Crystal record: NiAs3 (Im-3)

This crystal was modelled from NiP3 (Im-3) by replacing P by As.

How was it computed?
Structure relaxed by PBEsol in the program Quantum ESPRESSO. Relaxed separately: the machine-learned potential SevenNet-l3i5 and revPBE (VASP).

Computing times, on virtual CPUs of a shared server
Method | k-points | One run
PBEsol (Quantum ESPRESSO) | 6×6×6 | 2.4 min on 8 CPUs
revPBE (VASP) | 6×6×6 | not given
r2SCAN (VASP) | 6×6×6 | not given
SevenNet-l3i5 | n/a | under 1 s on 1 CPU
One run is the wall time to compute the 16-atom cell from scratch, at fixed geometry with those k-points, plus any analysis of its bands, orbitals and charges, which differs between methods.

The density of states is a broadened average over interpolated bands, and can be 20% or more from the value at the Fermi level itself. The properties listed below are for a state with no moment on Ni.

Where are the atoms?
The crystal is cubic (Im-3). Its primitive cell in fractional coordinates:
a, b, c = 7.186, 7.186, 7.186 Å; α, β, γ = 109.47°, 109.47°, 109.47°
As 0.1519 0.8056 0.6536
As 0.1519 0.4983 0.3464
As 0.8481 0.5017 0.6536
As 0.3464 0.1519 0.4983
As 0.8481 0.1944 0.3464
As 0.6536 0.1519 0.8056
As 0.5017 0.6536 0.8481
As 0.6536 0.8481 0.5017
As 0.4983 0.3464 0.1519
As 0.3464 0.8481 0.1944
As 0.1944 0.3464 0.8481
As 0.8056 0.6536 0.1519
Ni 0.5 0 0
Ni 0.5 0.5 0.5
Ni 0 0.5 0
Ni 0 0 0.5

What does the calculation predict?
Formation energy (eV/atom): PBEsol gives −0.201, SevenNet-l3i5 gives −0.220, revPBE gives −0.180
Volume per atom (Å³): PBEsol gives 17.85, SevenNet-l3i5 gives 18.39, revPBE gives 18.93
Bulk modulus (GPa): SevenNet-l3i5 gives 97
Density of states within 0.4 eV of E_F (states/eV per atom): PBEsol gives 0.48, revPBE gives 0.49

It has no band gap in PBEsol, and the states at the Fermi level are mainly As p and Ni d.

What is known of its stability?
At 0 K, PBEsol in the program VASP finds no imaginary vibration at the zone centre.